Relaxed structures: CdIn2S4

In CdIn2S4, a fraction x of the In atoms was replaced by Al. Every composition used one cell of 7 atoms with 2 of these sites, and the atoms and the lattice relaxed.

CdIn2S4 (I4/m), relaxed in mBEEF (VASP):
{"group": "I4/m", "cell": {"a": 7.603, "c": 6.707}, "sites": [["Cd", "2a", 0, 0, 0], ["In", "4d", 0, 0.5, 0.25], ["S", "8h", 0.1527, 0.3125, 0]]}

CdIn2S4 (I4/m), relaxed in N12-SX (VASP):
{"group": "I4/m", "cell": {"a": 7.474, "c": 6.687}, "sites": [["Cd", "2a", 0, 0, 0], ["In", "4d", 0, 0.5, 0.25], ["S", "8h", 0.1589, 0.313, 0]]}

CdIn2S4 (I4/m), relaxed in BLYP (SIESTA):
{"group": "I4/m", "cell": {"a": 7.824, "c": 6.963}, "sites": [["Cd", "2a", 0, 0, 0], ["In", "4d", 0, 0.5, 0.25], ["S", "8h", 0.1516, 0.3111, 0]]}

CdAlInS4 (I-4), relaxed in PBEsol (our DFT code):
{"group": "I-4", "cell": {"a": 7.206, "c": 6.336}, "sites": [["Al", "2c", 0, 0.5, 0.25], ["Cd", "2a", 0, 0, 0], ["In", "2d", 0, 0.5, 0.75], ["S", "8g", 0.168, 0.3192, 0.0249]]}

CdAlInS4 (I-4), relaxed in r2SCAN (our DFT code):
{"group": "I-4", "cell": {"a": 7.333, "c": 6.378}, "sites": [["Al", "2c", 0, 0.5, 0.25], ["Cd", "2a", 0, 0, 0], ["In", "2d", 0, 0.5, 0.75], ["S", "8g", 0.1606, 0.3201, 0.0255]]}

CdAlInS4 (I-4), relaxed in mBEEF (VASP):
{"group": "I-4", "cell": {"a": 7.52, "c": 6.373}, "sites": [["Al", "2c", 0, 0.5, 0.25], ["Cd", "2a", 0, 0, 0], ["In", "2d", 0, 0.5, 0.75], ["S", "8g", 0.1469, 0.3187, 0.0255]]}

CdAlInS4 (I-4), relaxed in N12-SX (VASP):
{"group": "I-4", "cell": {"a": 7.406, "c": 6.352}, "sites": [["Al", "2c", 0, 0.5, 0.25], ["Cd", "2a", 0, 0, 0], ["In", "2d", 0, 0.5, 0.75], ["S", "8g", 0.1531, 0.3188, 0.0251]]}

CdAlInS4 (I-4), relaxed in BLYP (SIESTA):
{"group": "I-4", "cell": {"a": 7.729, "c": 6.6}, "sites": [["Al", "2c", 0, 0.5, 0.25], ["Cd", "2a", 0, 0, 0], ["In", "2d", 0, 0.5, 0.75], ["S", "8g", 0.1458, 0.3176, 0.0263]]}

CdAl2S4 (I4/m), relaxed in HSE06 (our DFT code):
{"group": "I4/m", "cell": {"a": 7.405, "c": 6.009}, "sites": [["Al", "4d", 0, 0.5, 0.25], ["Cd", "2a", 0, 0, 0], ["S", "8h", 0.1468, 0.6761, 0]]}

CdAl2S4 (I4/m), relaxed in PBEsol (our DFT code):
{"group": "I4/m", "cell": {"a": 7.19, "c": 5.989}, "sites": [["Al", "4d", 0, 0.5, 0.25], ["Cd", "2a", 0, 0, 0], ["S", "8h", 0.1617, 0.325, 0]]}

CdAl2S4 (I4/m), relaxed in r2SCAN (our DFT code):
{"group": "I4/m", "cell": {"a": 7.341, "c": 6.005}, "sites": [["Al", "4d", 0, 0.5, 0.25], ["Cd", "2a", 0, 0, 0], ["S", "8h", 0.1523, 0.3254, 0]]}

CdAl2S4 (I4/m), relaxed in mBEEF (VASP):
{"group": "I4/m", "cell": {"a": 7.552, "c": 5.99}, "sites": [["Al", "4d", 0, 0.5, 0.25], ["Cd", "2a", 0, 0, 0], ["S", "8h", 0.1367, 0.6767, 0]]}

CdAl2S4 (I4/m), relaxed in N12-SX (VASP):
{"group": "I4/m", "cell": {"a": 7.396, "c": 5.976}, "sites": [["Al", "4d", 0, 0.5, 0.25], ["Cd", "2a", 0, 0, 0], ["S", "8h", 0.1464, 0.676, 0]]}
